Relaxed structures: SnGe

In SnGe, every Sn atom was replaced by Si or Pd. Each began in the structure of SnGe, and the atoms and the lattice relaxed within its symmetry.

SiGe (P63/mmc), unstable to distortion according to a learned potential, relaxed in LDA:
{"group": "P6_3/mmc", "cell": {"a": 3.687, "c": 5.861}, "sites": [["Ge", "2c", "1/3", "2/3", 0.25], ["Si", "2a", 0, 0, 0]]}

PdGe (P63/mmc), unstable to distortion according to a learned potential, relaxed in LDA:
{"group": "P6_3/mmc", "cell": {"a": 3.726, "c": 5.376}, "sites": [["Ge", "2c", "1/3", "2/3", 0.25], ["Pd", "2a", 0, 0, 0]]}
